Relaxed structures: SiSn

The amount of Mg in SiSn was varied, by putting it in place of one Si atom (site 1 of 6) in cells of 36 and 12 atoms. In each cell the atoms and the lattice relaxed.

Mg substituting for Si (site 1 of 6) in SiSn (P3m1), 5.56% Mg, relaxed in PBEsol (VASP):
{"group": "P31m", "cell": {"a": 7.281, "c": 21.277}, "sites": [["Mg", "1a", 0, 0, 0.062], ["Si", "1a", 0, 0, 0.4562], ["Si", "1a", 0, 0, 0.9434], ["Si", "2b", "1/3", "2/3", 0.0682], ["Si", "2b", "1/3", "2/3", 0.4555], ["Si", "2b", "1/3", "2/3", 0.956], ["Si", "3c", 0, 0.3303, 0.7575], ["Si", "3c", 0, 0.6661, 0.9222], ["Si", "3c", 0, 0.6684, 0.4255], ["Sn", "1a", 0, 0, 0.5771], ["Sn", "2b", "1/3", "2/3", 0.5776], ["Sn", "3c", 0, 0.332, 0.6366], ["Sn", "3c", 0, 0.342, 0.1113], ["Sn", "3c", 0, 0.3432, 0.2426], ["Sn", "3c", 0, 0.6624, 0.7995], ["Sn", "3c", 0, 0.6754, 0.3036]]}

Mg substituting for Si (site 1 of 6) in SiSn (P3m1), 16.7% Mg, relaxed in PBEsol (VASP):
12
Lattice="4.1249 0 0 -2.0625 3.5723 0 0 0 22.4097" pbc="T T T"
Mg 2.062 1.191 1.247
Sn 0 0 2.931
Sn 0 0 5.702
Sn 0 2.382 7.081
Si 0 2.382 9.678
Si 2.062 1.191 10.315
Sn 2.062 1.191 12.906
Sn 0 0 14.245
Si 0 0 16.807
Sn 0 2.382 17.75
Si 0 2.382 20.358
Si 2.062 1.191 21.04
